Crystal record: BaAs2InS4 (I222)

This crystal was modelled from BaAu2InS4 (I222) by replacing Au by As.

Structure relaxed by r2SCAN in our DFT code. Relaxed separately: the hybrid HSE06 (our DFT code), PBEsol (our DFT code) and the machine-learned potential PET-OMat-S.

Computing times, on virtual CPUs of a shared AMD EPYC server
Method | k-points | One run
r2SCAN (our DFT code) | 8×8×8 | 2.6 min on 1 CPU
r2SCAN (VASP) | 8×8×8 | not given
PBEsol (our DFT code) | 8×8×8 | 1.8 min on 1 CPU
r2SCAN+SOC (our DFT code) | 8×8×8 | 3 min on 2 CPUs
mBEEF (VASP) | 8×8×8 | not given
HSE06 (our DFT code) | 7×7×7 | 2.2 min on 8 CPUs
HISS (our DFT code) | 7×7×7 | 2.2 min on 8 CPUs
PET-OMat-S | n/a | under 1 s on 1 CPU
One run is the wall time to compute the 8-atom cell from scratch, at fixed geometry with those k-points, plus any analysis of its bands, orbitals and charges, which differs between methods.

A machine-learned potential finds that this structure, once disturbed, distorts and gains at least 84 meV per atom. The formation energy's elemental references include the S8 molecule. HSE06 tends to make a metal's bands too wide and its moments too large, so a GGA is often nearer to measurement. The density of states is a broadened average over interpolated bands, and can be 20% or more from the value at the Fermi level itself.

The crystal is orthorhombic (I222). Its primitive cell in POSCAR format:
BaAs2InS4
1.0
-3.6279 3.5109 3.8648
3.6279 -3.5109 3.8648
3.6279 3.5109 -3.8648
S In Ba As
4 1 1 2
Direct
0.5216 0.5163 0.4073
0.109 0.1143 0.5927
0.4784 0.8857 0.9947
0.891 0.4837 0.0053
0.5 0.5 0
0 0 0
0.6654 0.1654 0.5
0.3346 0.8346 0.5

At 0 K, PBEsol finds it unstable, with imaginary vibration at the zone centre (down to 100i cm⁻¹).

Property | Method and value
Formation energy (eV/atom) | r2SCAN gives −0.756, HSE06 gives −0.652, PBEsol gives −0.681, PET-OMat-S gives −0.605
Volume per atom (Å³) | r2SCAN gives 24.61, HSE06 gives 24.36, PBEsol gives 23.53, PET-OMat-S gives 25.42
Density of states at E_F (states/eV per atom) | r2SCAN gives 0.21, HSE06 gives 0.18, PBEsol gives 0.20
Highest phonon at Γ (cm⁻¹) | PBEsol gives 281, PET-OMat-S gives 270

It has no band gap in r2SCAN, and the states at the Fermi level are mainly As p and S p. It has none in HSE06 or HISS either.